Relaxed structures: NaF

Biaxial strain was applied to NaF in the (001) plane. Positive strain is tensile. The atoms and the rest of the lattice relaxed, so that the only stress is the imposed one.

NaF (Fm-3m), relaxed in PBEsol (Quantum ESPRESSO):
{"group": "Fm-3m", "cell": {"a": 4.646}, "sites": [["F", "4b", 0, 0, 0.5], ["Na", "4a", 0, 0, 0]]}

NaF (Fm-3m), relaxed in WC (GPAW):
{"group": "Fm-3m", "cell": {"a": 4.646}, "sites": [["F", "4b", 0, 0, 0.5], ["Na", "4a", 0, 0, 0]]}

NaF (Fm-3m), -0.5% biaxial strain in the (001) plane, relaxed in PBEsol (Quantum ESPRESSO):
{"group": "I4/mmm", "cell": {"a": 3.269, "c": 4.656}, "sites": [["F", "2b", 0, 0, 0.5], ["Na", "2a", 0, 0, 0]]}

NaF (Fm-3m), -0.5% biaxial strain in the (001) plane, relaxed in WC (GPAW):
{"group": "I4/mmm", "cell": {"a": 3.269, "c": 4.656}, "sites": [["F", "2b", 0, 0, 0.5], ["Na", "2a", 0, 0, 0]]}

NaF (Fm-3m), +0.5% biaxial strain in the (001) plane, relaxed in PBEsol (Quantum ESPRESSO):
{"group": "I4/mmm", "cell": {"a": 3.301, "c": 4.636}, "sites": [["F", "2b", 0, 0, 0.5], ["Na", "2a", 0, 0, 0]]}

NaF (Fm-3m), +0.5% biaxial strain in the (001) plane, relaxed in WC (GPAW):
{"group": "I4/mmm", "cell": {"a": 3.302, "c": 4.637}, "sites": [["F", "2b", 0, 0, 0.5], ["Na", "2a", 0, 0, 0]]}

NaF (Fm-3m), +1% biaxial strain in the (001) plane, relaxed in PBEsol (Quantum ESPRESSO):
{"group": "I4/mmm", "cell": {"a": 3.318, "c": 4.626}, "sites": [["F", "2b", 0, 0, 0.5], ["Na", "2a", 0, 0, 0]]}

NaF (Fm-3m), +1% biaxial strain in the (001) plane, relaxed in WC (GPAW):
{"group": "I4/mmm", "cell": {"a": 3.318, "c": 4.628}, "sites": [["F", "2b", 0, 0, 0.5], ["Na", "2a", 0, 0, 0]]}

NaF (Fm-3m), +1% biaxial strain in the (001) plane, other dimensions held, relaxed in PBEsol (Quantum ESPRESSO):
{"group": "I4/mmm", "cell": {"a": 3.318, "c": 4.646}, "sites": [["F", "2b", 0, 0, 0.5], ["Na", "2a", 0, 0, 0]]}

NaF (Fm-3m), +1% biaxial strain in the (001) plane, other dimensions held, relaxed in WC (GPAW):
{"group": "I4/mmm", "cell": {"a": 3.318, "c": 4.646}, "sites": [["F", "2b", 0, 0, 0.5], ["Na", "2a", 0, 0, 0]]}
